Sc4Zn3CuSn4 (Imm2)

This crystal was modelled from ScZnSn (P63/mmc) by replacing 25% of the Zn by Cd in an ordered pattern, then replacing Cd by Cu.

Structure relaxed by r2SCAN in a DFT program. Relaxed separately: the hybrid HSE06, PBEsol and the machine-learned potential PET-OMAD-S.

Computing times, on virtual CPUs of a shared AMD EPYC server
Method | k-points | One run
r2SCAN | 7×7×7 | 3.2 min on 1 CPU
PBEsol | 7×7×7 | 2.2 min on 1 CPU
HSE06 | 7×7×7 | 63 s on 16 CPUs
PET-OMAD-S | n/a | under 1 s on 1 CPU
One run is the wall time to compute the 12-atom cell from scratch, at fixed geometry with those k-points, plus any analysis of its bands, orbitals and charges, which differs between methods.

A machine-learned potential finds that this structure, once disturbed, distorts and gains at least 13 meV per atom. HSE06 tends to make a metal's bands too wide and its moments too large, so a GGA is often nearer to measurement. The density of states is a broadened average over interpolated bands, and can be 20% or more from the value at the Fermi level itself.

{"space_group": "Imm2 (No. 44)", "abc_angstrom": [4.532, 13.228, 7.823], "angles": [90, 90, 90], "sites": [["Sc", "4d", 0, 0.3769, 0.0002], ["Sc", "4d", 0, 0.1242, 0.9995], ["Cu", "2b", 0.5, 0, 0.1693], ["Zn", "2a", 0, 0, 0.6651], ["Zn", "4d", 0, 0.2485, 0.3329], ["Sn", "4d", 0, 0.2507, 0.6666], ["Sn", "2a", 0, 0, 0.3272], ["Sn", "2b", 0, 0.5, 0.3401]]}

Method | Formation energy (eV/atom) | Volume per atom (Å³) | Density of states within 0.4 eV of E_F (states/eV per atom) | Highest phonon at Γ (cm⁻¹)
r2SCAN | −0.486 | 19.54 | 0.40 | 232
HSE06 | −0.497 | 19.71 | 0.33 | n/a
PBEsol | −0.504 | 19.00 | 0.43 | 237
PET-OMAD-S | −0.504 | 18.95 | n/a | 246

It has no band gap in r2SCAN, and the states at the Fermi level are mainly Sc d. It has none in HSE06 either.

At 0 K, r2SCAN finds it unstable, with imaginary vibration at the zone centre (down to 78i cm⁻¹).